Crystal record: FeIr6Co (P4/mmm)

FeIr6Co was built from FeIr6Pt (P4/mmm; itself made from Ni3Fe by substitution) by replacing Pt by Co.

The geometry is from PBE (VASP, 450 eV cutoff) under symmetry constraints. Values from the machine-learned potential MACE-MPA-0 follow a separate relaxation.

Computing times, on virtual CPUs of a shared server
Method | k-points | One run
PBE (VASP) | 10×10×5 | 12 min on 4 CPUs
MACE-MPA-0 | n/a | under 1 s on 1 CPU
One run is the wall time to compute the 8-atom cell from scratch, at fixed geometry with those k-points, plus any analysis of its bands, orbitals and charges, which differs between methods.

Bulk FeIr6Co was computed with parallel spins. At its relaxed geometry under PBE, one antiparallel start ends about 20 meV per magnetic atom lower, so the moment, gap and stability given are not the ground state's.

The crystal is tetragonal, P4/mmm (No. 123), with a = 3.808 Å, c = 7.609 Å. Its sites are Fe 1a (0, 0, 0); Ir 1c (1/2, 1/2, 0), 4i (0, 1/2, 0.250), 1d (1/2, 1/2, 1/2); Co 1b (0, 0, 1/2).

Property | Method and value
Volume per atom (Å³) | MACE-MPA-0 gives 13.85
Bulk modulus (GPa) | MACE-MPA-0 gives 326

At 0 K, MACE-MPA-0 finds no imaginary vibration in a supercell of 32 atoms.